Relaxed structures: Cs2AgBiBr6

In Cs2AgBiBr6, every Ag atom was replaced by Na or Cu. Each began in the structure of Cs2AgBiBr6, and the atoms and the lattice relaxed within its symmetry.

Cs2CuBiBr6 (Fm-3m), unstable to distortion according to a learned potential, relaxed in PBEsol (GPAW):
{"group": "Fm-3m", "cell": {"a": 10.921}, "sites": [["Bi", "4a", 0, 0, 0], ["Br", "24e", 0, 0, 0.2619], ["Cs", "8c", 0.25, 0.25, 0.25], ["Cu", "4b", 0, 0, 0.5]]}

Cs2CuBiBr6 (Fm-3m), unstable to distortion according to a learned potential, relaxed in r2SCAN (VASP):
{"group": "Fm-3m", "cell": {"a": 11.048}, "sites": [["Bi", "4a", 0, 0, 0], ["Br", "24e", 0, 0, 0.26], ["Cs", "8c", 0.25, 0.25, 0.25], ["Cu", "4b", 0, 0, 0.5]]}
